Crystal record: NbTaGe2 (Pmm2)

NbTaGe2 was derived from TiTaGe2 (Pmm2; itself made from TiSi by substitution) by replacing Ti by Nb.

Structure relaxed by PBEsol in the program VASP. Relaxed separately: PW91 (GPAW).

Computing times, on virtual CPUs of a shared server
Method | k-points | One run
PBEsol (VASP) | 12×8×7 | not given
PW91 (GPAW) | 12×8×7 | 1.7 min on 2 CPUs
MS2 (GPAW) | 12×8×7 | 5 min on 2 CPUs
One run is the wall time to compute the 4-atom cell from scratch, at fixed geometry with those k-points, plus any analysis of its bands, orbitals and charges, which differs between methods.

The density of states is a broadened average over interpolated bands, and can be 20% or more from the value at the Fermi level itself. The Fermi velocity is from interpolated bands, which at times puts it 10 to 20% too low.

The crystal is orthorhombic, Pmm2 (No. 25), with a = 2.934 Å, b = 4.113 Å, c = 5.493 Å. Its sites are Nb 1a (0, 0, 0.963); Ge 1b (0, 1/2, 0.640), 1d (1/2, 1/2, 0.139); Ta 1c (1/2, 0, 0.462).

Property | PBEsol | PW91
Formation energy (eV/atom) | −0.261 | n/a
Volume per atom (Å³) | 16.57 | 17.16
Density of states at E_F (states/eV per atom) | 0.38 | 0.40
Mean Fermi velocity (10⁵ m/s) | 6.3 | 6.0

It has no band gap in PBEsol, and the states at the Fermi level are mainly Nb d and Ta d. The machine-learned potential SevenNet-l3i5 has no result, as it relaxes the parent to another structure.